Relaxed structures: Ti3Ni3Al2

Biaxial strain was applied to Ti3Ni3Al2 in the (001) plane. Positive strain is tensile. Indices refer to the conventional cell of the ordered crystal (Pm). The atoms and the rest of the lattice relaxed, so that the only stress is the imposed one.

Ti3Ni3Al2 (Pm), -1% biaxial strain in the (001) plane, relaxed in PBEsol:
{"group": "Pm", "cell": {"a": 5.008, "b": 4.128, "c": 5.328, "beta": 106.92}, "sites": [["Al", "1a", 0.3763, 0, 0.6303], ["Al", "1b", 0.6458, 0.5, 0.4054], ["Ni", "1a", 0.8741, 0, 0.6304], ["Ni", "1b", 0.1357, 0.5, 0.3422], ["Ni", "1b", 0.623, 0.5, 0.8929], ["Ti", "1a", 0.3627, 0, 0.129], ["Ti", "1a", 0.8645, 0, 0.1305], ["Ti", "1b", 0.1178, 0.5, 0.8392]]}

Ti3Ni3Al2 (Pm), +1% biaxial strain in the (001) plane, relaxed in PBEsol:
{"group": "Pm", "cell": {"a": 5.111, "b": 4.212, "c": 5.279, "beta": 109.38}, "sites": [["Al", "1a", 0.3662, 0, 0.6295], ["Al", "1b", 0.65, 0.5, 0.3976], ["Ni", "1a", 0.8638, 0, 0.6414], ["Ni", "1b", 0.1448, 0.5, 0.3321], ["Ni", "1b", 0.6243, 0.5, 0.8913], ["Ti", "1a", 0.3643, 0, 0.131], ["Ti", "1a", 0.8675, 0, 0.138], ["Ti", "1b", 0.1191, 0.5, 0.8392]]}

Ti3Ni3Al2 (Pm), +2% biaxial strain in the (001) plane, relaxed in PBEsol:
{"group": "Pm", "cell": {"a": 5.162, "b": 4.253, "c": 5.259, "beta": 110.58}, "sites": [["Al", "1a", 0.362, 0, 0.6314], ["Al", "1b", 0.6528, 0.5, 0.3921], ["Ni", "1a", 0.8586, 0, 0.6444], ["Ni", "1b", 0.1507, 0.5, 0.3306], ["Ni", "1b", 0.6234, 0.5, 0.8878], ["Ti", "1a", 0.3645, 0, 0.1341], ["Ti", "1a", 0.8683, 0, 0.1403], ["Ti", "1b", 0.1195, 0.5, 0.8393]]}

Ti3Ni3Al2 (Pm), +2% biaxial strain in the (001) plane, other dimensions held, relaxed in PBEsol:
{"group": "Pm", "cell": {"a": 5.161, "b": 4.253, "c": 5.311, "beta": 108.55}, "sites": [["Al", "1a", 0.3669, 0, 0.6299], ["Al", "1b", 0.6499, 0.5, 0.3996], ["Ni", "1a", 0.8647, 0, 0.6423], ["Ni", "1b", 0.1443, 0.5, 0.3273], ["Ni", "1b", 0.6239, 0.5, 0.8949], ["Ti", "1a", 0.3646, 0, 0.1308], ["Ti", "1a", 0.8684, 0, 0.1379], ["Ti", "1b", 0.1174, 0.5, 0.8374]]}
